Computed properties of Ca2AgSbS4 (Imma)

Ca2AgSbS4 was modelled from Ca2AgBiSe4 (P2/m) by replacing Se by S, then replacing Bi by Sb, then rearranging the Ca and Sb atoms into a pattern of space group Imma.

VASP relaxed the cell in r2SCAN, with PBE PAW potentials (S, Ca_sv, Ag, Sb), a 450 eV cutoff, Gaussian smearing of 0.1 eV. A copy was also relaxed with PBEsol (VASP) and the machine-learned potential MACE-MPA-0.

Computing times, on virtual CPUs of a shared Intel Xeon server
Method | k-points | One run
r2SCAN (VASP) | 5×5×5 | not given
r2SCAN (GPAW) | 5×5×5 | 48 min on 8 CPUs
PBEsol (VASP) | 5×5×5 | not given
revTPSS (VASP) | 5×5×5 | not given
MACE-MPA-0 | n/a | under 1 s on 1 CPU
One run is the wall time to compute the 16-atom cell from scratch, at fixed geometry with those k-points, plus any analysis of its bands, orbitals and charges, which differs between methods.

A machine-learned potential finds that this structure, once disturbed, distorts and gains at least 57 meV per atom. The formation energy's elemental references include the S8 molecule. The density of states is a broadened average over interpolated bands, and can be 20% or more from the value at the Fermi level itself.

The crystal is orthorhombic (Imma). Its primitive cell in POSCAR format:
Ca2AgSbS4
1.0
-6.8425 4.0058 -0.0729
-6.8425 -4.0058 -0.0729
4.4591 0 6.4873
Ca Sb S Ag
4 2 8 2
Direct
0 0.5 0
0 0 0.5
0.5 0.5 0.5
0.5 0 0.5
0.5 0 0
0 0.5 0.5
0.2506 0.2506 0.7506
0.7506 0.7506 0.7506
0.7494 0.7494 0.2494
0.2494 0.2494 0.2494
0.25 0.75 0.2521
0.75 0.25 0.2441
0.25 0.75 0.7559
0.75 0.25 0.7479
0 0 0
0.5 0.5 0

At 0 K, MACE-MPA-0 finds it unstable, with imaginary vibration at the zone centre (down to 195i cm⁻¹). In r2SCAN another ordering, of space group Cmmm, lies 67 meV/atom lower.

Method | Formation energy (eV/atom) | Volume per atom (Å³) | Bulk modulus (GPa) | Density of states within 0.4 eV of E_F (states/eV per atom)
r2SCAN | −1.264 | 22.06 | n/a | 0.29
PBEsol | −1.133 | 21.29 | n/a | 0.30
MACE-MPA-0 | −1.103 | 22.49 | 63 | n/a

It has no band gap in r2SCAN, and the states at the Fermi level are mainly S p and Ag d.